Relaxed structures: ThCdNAs

One point defect at a time was put into ThCdNAs: As vacancy; Cd vacancy; Cd-on-Th antisite. The perfect cell has 32 atoms. Its lattice was held, and the atoms relaxed.

ThCdNAs (R-3m), relaxed in r2SCAN:
{"group": "R-3m", "cell": {"a": 4.192, "c": 33.012}, "sites": [["As", "6c", 0, 0, 0.3928], ["Cd", "6c", 0, 0, 0.3042], ["N", "6c", 0, 0, 0.1933], ["Th", "6c", 0, 0, 0.1238]]}

ThCdNAs (R-3m), relaxed in r2SCAN+rVV10:
{"group": "R-3m", "cell": {"a": 4.176, "c": 32.843}, "sites": [["As", "6c", 0, 0, 0.3928], ["Cd", "6c", 0, 0, 0.3044], ["N", "6c", 0, 0, 0.1936], ["Th", "6c", 0, 0, 0.1235]]}

A neutral As vacancy in ThCdNAs (R-3m), 32-atom cell, spin-polarized, relaxed in r2SCAN:
{"group": "R3m", "cell": {"a": 8.385, "c": 33.012}, "sites": [["As", "3a", 0, 0, 0.6071], ["As", "9b", 0.167, 0.334, 0.9395], ["As", "9b", 0.1718, 0.3435, 0.7233], ["Cd", "3a", 0, 0, 0.3028], ["Cd", "3a", 0, 0, 0.6982], ["Cd", "9b", 0.1691, 0.3381, 0.6386], ["Cd", "9b", 0.1964, 0.3928, 0.0342], ["N", "3a", 0, 0, 0.1912], ["N", "3a", 0, 0, 0.8063], ["N", "9b", 0.1682, 0.3364, 0.5261], ["N", "9b", 0.1705, 0.3411, 0.1387], ["Th", "3a", 0, 0, 0.1223], ["Th", "3a", 0, 0, 0.8774], ["Th", "9b", 0.1669, 0.3338, 0.2094], ["Th", "9b", 0.1698, 0.3395, 0.4574]]}

A neutral As vacancy in ThCdNAs (R-3m), 32-atom cell, spin-polarized, relaxed in PBEsol:
{"group": "R3m", "cell": {"a": 8.299, "c": 32.582}, "sites": [["As", "3a", 0, 0, 0.1067], ["As", "9b", 0.0004, 0.5002, 0.1059], ["As", "9b", 0.1723, 0.3446, 0.2237], ["Cd", "3a", 0, 0, 0.1982], ["Cd", "3a", 0, 0, 0.8021], ["Cd", "9b", 0.1688, 0.3377, 0.139], ["Cd", "9b", 0.1977, 0.3954, 0.5341], ["N", "3a", 0, 0, 0.3058], ["N", "3a", 0, 0, 0.6919], ["N", "9b", 0.1681, 0.3362, 0.0263], ["N", "9b", 0.17, 0.34, 0.6384], ["Th", "3a", 0, 0, 0.3776], ["Th", "3a", 0, 0, 0.6223], ["Th", "9b", 0.1669, 0.3339, 0.7098], ["Th", "9b", 0.1697, 0.3393, 0.9568]]}

A neutral As vacancy in ThCdNAs (R-3m), 32-atom cell, spin-polarized, relaxed in r2SCAN+rVV10:
{"group": "R3m", "cell": {"a": 8.351, "c": 32.843}, "sites": [["As", "3a", 0, 0, 0.6071], ["As", "9b", 0.1669, 0.3338, 0.9396], ["As", "9b", 0.1718, 0.3437, 0.7234], ["Cd", "3a", 0, 0, 0.3027], ["Cd", "3a", 0, 0, 0.6978], ["Cd", "9b", 0.1692, 0.3384, 0.6388], ["Cd", "9b", 0.1971, 0.3942, 0.0342], ["N", "3a", 0, 0, 0.1915], ["N", "3a", 0, 0, 0.806], ["N", "9b", 0.1682, 0.3363, 0.5262], ["N", "9b", 0.1704, 0.3408, 0.1384], ["Th", "3a", 0, 0, 0.1221], ["Th", "3a", 0, 0, 0.8775], ["Th", "9b", 0.167, 0.3339, 0.2096], ["Th", "9b", 0.1697, 0.3394, 0.457]]}

A neutral Cd vacancy in ThCdNAs (R-3m), 32-atom cell, relaxed in r2SCAN:
{"group": "R3m", "cell": {"a": 8.385, "c": 33.012}, "sites": [["As", "3a", 0, 0, 0.1089], ["As", "3a", 0, 0, 0.8974], ["As", "9b", 0.1693, 0.3387, 0.2242], ["As", "9b", 0.1833, 0.3665, 0.4441], ["Cd", "3a", 0, 0, 0.1958], ["Cd", "9b", 0.1724, 0.3447, 0.1349], ["Cd", "9b", 0.1773, 0.3545, 0.5263], ["N", "3a", 0, 0, 0.3069], ["N", "3a", 0, 0, 0.6933], ["N", "9b", 0.0012, 0.5006, 0.307], ["N", "9b", 0.1678, 0.3357, 0.0274], ["Th", "3a", 0, 0, 0.3767], ["Th", "3a", 0, 0, 0.6237], ["Th", "9b", 0.0011, 0.5006, 0.3763], ["Th", "9b", 0.1667, 0.3334, 0.9574]]}

A neutral Cd vacancy in ThCdNAs (R-3m), 32-atom cell, relaxed in PBEsol:
{"group": "R3m", "cell": {"a": 8.299, "c": 32.582}, "sites": [["As", "3a", 0, 0, 0.3978], ["As", "3a", 0, 0, 0.6085], ["As", "9b", 0.1689, 0.3378, 0.7247], ["As", "9b", 0.1885, 0.377, 0.9444], ["Cd", "3a", 0, 0, 0.6948], ["Cd", "9b", 0.174, 0.3479, 0.6344], ["Cd", "9b", 0.1765, 0.3529, 0.0267], ["N", "3a", 0, 0, 0.1937], ["N", "3a", 0, 0, 0.8067], ["N", "9b", 0.001, 0.5005, 0.8065], ["N", "9b", 0.168, 0.3361, 0.5277], ["Th", "3a", 0, 0, 0.1233], ["Th", "3a", 0, 0, 0.8771], ["Th", "9b", 0.0003, 0.5002, 0.8765], ["Th", "9b", 0.1669, 0.3338, 0.4568]]}

A neutral Cd vacancy in ThCdNAs (R-3m), 32-atom cell, relaxed in r2SCAN+rVV10:
{"group": "R3m", "cell": {"a": 8.351, "c": 32.843}, "sites": [["As", "3a", 0, 0, 0.1088], ["As", "3a", 0, 0, 0.8974], ["As", "9b", 0.1693, 0.3385, 0.2242], ["As", "9b", 0.1843, 0.3685, 0.4441], ["Cd", "3a", 0, 0, 0.1954], ["Cd", "9b", 0.1727, 0.3454, 0.1349], ["Cd", "9b", 0.1773, 0.3547, 0.5262], ["N", "3a", 0, 0, 0.3067], ["N", "3a", 0, 0, 0.6935], ["N", "9b", 0.0011, 0.5005, 0.3068], ["N", "9b", 0.1679, 0.3358, 0.0277], ["Th", "3a", 0, 0, 0.3771], ["Th", "3a", 0, 0, 0.6235], ["Th", "9b", 0.001, 0.5005, 0.3766], ["Th", "9b", 0.1668, 0.3336, 0.9572]]}

A neutral Cd-on-Th antisite in ThCdNAs (R-3m), 32-atom cell, relaxed in r2SCAN:
{"group": "R3m", "cell": {"a": 8.385, "c": 33.012}, "sites": [["As", "3a", 0, 0, 0.1074], ["As", "3a", 0, 0, 0.89], ["As", "9b", 0.0019, 0.5009, 0.1078], ["As", "9b", 0.1699, 0.3399, 0.2253], ["Cd", "3a", 0, 0, 0.197], ["Cd", "3a", 0, 0, 0.6297], ["Cd", "3a", 0, 0, 0.803], ["Cd", "9b", 0, 0.5, 0.1943], ["Cd", "9b", 0.002, 0.501, 0.805], ["N", "3a", 0, 0, 0.3056], ["N", "3a", 0, 0, 0.6986], ["N", "9b", 0.1694, 0.3388, 0.0274], ["N", "9b", 0.181, 0.3621, 0.6398], ["Th", "3a", 0, 0, 0.375], ["Th", "9b", 0.0024, 0.5012, 0.3742], ["Th", "9b", 0.0034, 0.5017, 0.6242]]}

A neutral Cd-on-Th antisite in ThCdNAs (R-3m), 32-atom cell, relaxed in PBEsol:
{"group": "R3m", "cell": {"a": 8.299, "c": 32.582}, "sites": [["As", "3a", 0, 0, 0.391], ["As", "3a", 0, 0, 0.6067], ["As", "9b", 0.0025, 0.5012, 0.6069], ["As", "9b", 0.1717, 0.3433, 0.7262], ["Cd", "3a", 0, 0, 0.1299], ["Cd", "3a", 0, 0, 0.3028], ["Cd", "3a", 0, 0, 0.6976], ["Cd", "9b", 0.0025, 0.5013, 0.3054], ["Cd", "9b", 0.1675, 0.3351, 0.0269], ["N", "3a", 0, 0, 0.1995], ["N", "3a", 0, 0, 0.8052], ["N", "9b", 0.1692, 0.3384, 0.5276], ["N", "9b", 0.1808, 0.3615, 0.1394], ["Th", "3a", 0, 0, 0.8754], ["Th", "9b", 0.0018, 0.5009, 0.8746], ["Th", "9b", 0.0029, 0.5015, 0.1237]]}

A neutral Cd-on-Th antisite in ThCdNAs (R-3m), 32-atom cell, relaxed in r2SCAN+rVV10:
{"group": "R3m", "cell": {"a": 8.351, "c": 32.843}, "sites": [["As", "3a", 0, 0, 0.1072], ["As", "3a", 0, 0, 0.8902], ["As", "9b", 0.0022, 0.5011, 0.1076], ["As", "9b", 0.1702, 0.3404, 0.2255], ["Cd", "3a", 0, 0, 0.197], ["Cd", "3a", 0, 0, 0.6295], ["Cd", "3a", 0, 0, 0.8029], ["Cd", "9b", 0.0023, 0.5011, 0.8052], ["Cd", "9b", 0.1668, 0.3335, 0.5275], ["N", "3a", 0, 0, 0.3054], ["N", "3a", 0, 0, 0.699], ["N", "9b", 0.1693, 0.3386, 0.0275], ["N", "9b", 0.18, 0.36, 0.6395], ["Th", "3a", 0, 0, 0.3753], ["Th", "9b", 0.0025, 0.5013, 0.3745], ["Th", "9b", 0.003, 0.5015, 0.6239]]}
